Relaxed structures: Pd5AuCu2

The amount of Cd in Pd5AuCu2 was varied, by putting it in place of one Cu atom in cells of 32 and 16 atoms. In each cell the atoms and the lattice relaxed.

Pd5AuCu2 (I4/mmm), relaxed in r2SCAN+SOC:
{"group": "I4/mmm", "cell": {"a": 5.447, "c": 7.792}, "sites": [["Au", "2b", 0, 0, 0.5], ["Cu", "4c", 0, 0.5, 0], ["Pd", "2a", 0, 0, 0], ["Pd", "8f", 0.25, 0.25, 0.25]]}

Cd substituting for Cu in Pd5AuCu2 (I4/mmm), 12.5% Cd, relaxed in r2SCAN:
{"group": "Fmmm", "cell": {"a": 10.955, "b": 10.98, "c": 15.627}, "sites": [["Au", "8d", 0.25, 0, 0.25], ["Au", "8h", 0, 0.2437, 0], ["Cd", "4b", 0, 0, 0.5], ["Cu", "4a", 0, 0, 0], ["Cu", "8e", 0.25, 0.25, 0], ["Cu", "8f", 0.25, 0.25, 0.25], ["Cu", "8i", 0, 0, 0.2515], ["Pd", "8c", 0, 0.25, 0.25], ["Pd", "8g", 0.2446, 0, 0], ["Pd", "32p", 0.1243, 0.1242, 0.1264], ["Pd", "32p", 0.1271, 0.1276, 0.3737]]}

Cd substituting for Cu in Pd5AuCu2 (I4/mmm), 12.5% Cd, relaxed in PBEsol:
{"group": "Fmmm", "cell": {"a": 10.886, "b": 10.911, "c": 15.454}, "sites": [["Au", "8d", 0.25, 0, 0.25], ["Au", "8h", 0, 0.2441, 0], ["Cd", "4b", 0, 0, 0.5], ["Cu", "4a", 0, 0, 0], ["Cu", "8e", 0.25, 0.25, 0], ["Cu", "8f", 0.25, 0.25, 0.25], ["Cu", "8i", 0, 0, 0.2515], ["Pd", "8c", 0, 0.25, 0.25], ["Pd", "8g", 0.2448, 0, 0], ["Pd", "32p", 0.1243, 0.1242, 0.1263], ["Pd", "32p", 0.1271, 0.1276, 0.3736]]}

Cd substituting for Cu in Pd5AuCu2 (I4/mmm), 12.5% Cd, relaxed in r2SCAN+SOC:
{"group": "Fmmm", "cell": {"a": 10.958, "b": 10.983, "c": 15.592}, "sites": [["Au", "8d", 0.25, 0, 0.25], ["Au", "8h", 0, 0.2437, 0], ["Cd", "4b", 0, 0, 0.5], ["Cu", "4a", 0, 0, 0], ["Cu", "8e", 0.25, 0.25, 0], ["Cu", "8f", 0.25, 0.25, 0.25], ["Cu", "8i", 0, 0, 0.2515], ["Pd", "8c", 0, 0.25, 0.25], ["Pd", "8g", 0.2447, 0, 0], ["Pd", "32p", 0.1243, 0.1242, 0.1264], ["Pd", "32p", 0.1271, 0.1276, 0.3737]]}

Cd substituting for Cu in Pd5AuCu2 (I4/mmm), 12.5% Cd, relaxed in HSE06:
{"group": "Fmmm", "cell": {"a": 10.942, "b": 10.959, "c": 15.837}, "sites": [["Au", "8d", 0.25, 0, 0.25], ["Au", "8h", 0, 0.2435, 0], ["Cd", "4b", 0, 0, 0.5], ["Cu", "4a", 0, 0, 0], ["Cu", "8e", 0.25, 0.25, 0], ["Cu", "8f", 0.25, 0.25, 0.25], ["Cu", "8i", 0, 0, 0.2514], ["Pd", "8c", 0, 0.25, 0.25], ["Pd", "8g", 0.2448, 0, 0], ["Pd", "32p", 0.1244, 0.1243, 0.1264], ["Pd", "32p", 0.1268, 0.1273, 0.3739]]}

Cd substituting for Cu in Pd5AuCu2 (I4/mmm), 25% Cd, relaxed in r2SCAN:
16
Lattice="-5.5587 0 0 0 -5.5242 0 0 0 7.7732" pbc="T T T"
Au -2.779 -2.762 0
Cd 0 -2.762 0
Cu -2.779 0 0
Pd 0 0 0
Pd -4.149 -4.159 1.983
Pd -1.41 -4.159 1.983
Pd -4.149 -1.365 1.983
Pd -1.41 -1.365 1.983
Pd -2.779 -2.762 3.887
Cu 0 -2.762 3.887
Cu -2.779 0 3.887
Au 0 0 3.887
Pd -4.149 -4.159 5.79
Pd -1.41 -4.159 5.79
Pd -4.149 -1.365 5.79
Pd -1.41 -1.365 5.79

Cd substituting for Cu in Pd5AuCu2 (I4/mmm), 25% Cd, relaxed in PBEsol:
16
Lattice="-5.511 0 0 0 -5.4821 0 0 0 7.7082" pbc="T T T"
Au -2.755 -2.741 0
Cd 0 -2.741 0
Cu -2.755 0 0
Pd 0 0 0
Pd -4.114 -4.127 1.966
Pd -1.397 -4.127 1.966
Pd -4.114 -1.355 1.966
Pd -1.397 -1.355 1.966
Pd -2.755 -2.741 3.854
Cu 0 -2.741 3.854
Cu -2.755 0 3.854
Au 0 0 3.854
Pd -4.114 -4.127 5.742
Pd -1.397 -4.127 5.742
Pd -4.114 -1.355 5.742
Pd -1.397 -1.355 5.742

Cd substituting for Cu in Pd5AuCu2 (I4/mmm), 25% Cd, relaxed in r2SCAN+SOC:
16
Lattice="-5.5595 0 0 0 -5.5237 0 0 0 7.7587" pbc="T T T"
Au -2.78 -2.762 0
Cd 0 -2.762 0
Cu -2.78 0 0
Pd 0 0 0
Pd -4.15 -4.159 1.979
Pd -1.41 -4.159 1.979
Pd -4.15 -1.365 1.979
Pd -1.41 -1.365 1.979
Pd -2.78 -2.762 3.879
Cu 0 -2.762 3.879
Cu -2.78 0 3.879
Au 0 0 3.879
Pd -4.15 -4.159 5.779
Pd -1.41 -4.159 5.779
Pd -4.15 -1.365 5.779
Pd -1.41 -1.365 5.779

Cd substituting for Cu in Pd5AuCu2 (I4/mmm), 25% Cd, relaxed in HSE06:
16
Lattice="-5.5385 0 0 0 -5.5006 0 0 0 7.9143" pbc="T T T"
Au -2.769 -2.75 0
Cd 0 -2.75 0
Cu -2.769 0 0
Pd 0 0 0
Pd -4.137 -4.138 2.014
Pd -1.401 -4.138 2.014
Pd -4.137 -1.362 2.014
Pd -1.401 -1.362 2.014
Pd -2.769 -2.75 3.957
Cu 0 -2.75 3.957
Cu -2.769 0 3.957
Au 0 0 3.957
Pd -4.137 -4.138 5.9
Pd -1.401 -4.138 5.9
Pd -4.137 -1.362 5.9
Pd -1.401 -1.362 5.9
